Ir3B (R-3c)

This crystal was derived from Ni3C (R-3c) by replacing C by B, then replacing Ni by Ir.

r2SCAN: meta-GGA DFT (our DFT code), gave the structure
HSE06: hybrid DFT (our DFT code), relaxed for itself
PBEsol: plane-wave DFT (our DFT code), relaxed for itself
PET-OMat-S: machine-learned potential, relaxed for itself

Computing times, on virtual CPUs of a shared AMD EPYC server
Method | k-points | One run
r2SCAN (our DFT code) | 9×9×9 | 70 s on 1 CPU
PBEsol (our DFT code) | 9×9×9 | 43 s on 1 CPU
MS1 (VASP) | 9×9×9 | not given
r2SCAN (our DFT code, second run) | 9×9×9 | 36 s on 1 CPU
HSEsol (our DFT code) | 7×7×7 | 35 s on 6 CPUs
HSE06 (our DFT code) | 7×7×7 | 34 s on 6 CPUs
PET-OMat-S | n/a | 1.2 s on 1 CPU
One run is the wall time to compute the 8-atom cell from scratch, at fixed geometry with those k-points, plus any analysis of its bands, orbitals and charges, which differs between methods.

HSE06 tends to make a metal's bands too wide and its moments too large, so a GGA is often nearer to measurement. The density of states is a broadened average over interpolated bands, and can be 20% or more from the value at the Fermi level itself.

Property | Method and value
Formation energy (eV/atom) | r2SCAN gives 0.125, HSE06 gives 0.093, PBEsol gives 0.141, PET-OMat-S gives 0.131
Volume per atom (Å³) | r2SCAN gives 12.88, HSE06 gives 12.70, PBEsol gives 12.73, PET-OMat-S gives 13.13
Bulk modulus (GPa) | PBEsol gives 319
Density of states at E_F (states/eV per atom) | r2SCAN gives 0.88, HSE06 gives 0.63, PBEsol gives 0.94
Shear modulus (GPa) | PBEsol gives 59
Debye temperature from elasticity (K) | PBEsol gives 253
Highest phonon at Γ (cm⁻¹) | r2SCAN gives 703, HSE06 gives 720, PBEsol gives 714, PET-OMat-S gives 675

It has no band gap in r2SCAN, and the states at the Fermi level are mainly Ir d. It has none in HSEsol or HSE06 either.

At 0 K, r2SCAN finds no imaginary vibration at the zone centre, though PET-OMat-S finds it unstable against strain. In r2SCAN it is unstable against its elements.

{"space_group": "R-3c (No. 167, hexagonal axes)", "abc_angstrom": [4.851, 4.851, 15.167], "angles": [90, 90, 120], "sites": [["B", "6b", 0, 0, 0], ["Ir", "18e", 0, 0.3143, 0.25]]}